Relaxed structures: Sr2ErPt4Si3

Biaxial strain was applied to Sr2ErPt4Si3 in the (001) plane. Positive strain is tensile. Indices refer to the conventional cell of the ordered crystal (P-4m2). The atoms and the rest of the lattice relaxed, so that the only stress is the imposed one.

Sr2ErPt4Si3 (P-4m2), -2% biaxial strain in the (001) plane, spin-polarized, relaxed in PBEsol (VASP):
{"group": "P-4m2", "cell": {"a": 4.212, "c": 10.834}, "sites": [["Er", "1a", 0, 0, 0], ["Pt", "1c", 0.5, 0.5, 0.5], ["Pt", "1d", 0, 0, 0.5], ["Pt", "2g", 0, 0.5, 0.8399], ["Si", "1b", 0.5, 0.5, 0], ["Si", "2g", 0, 0.5, 0.6184], ["Sr", "2g", 0, 0.5, 0.2637]]}
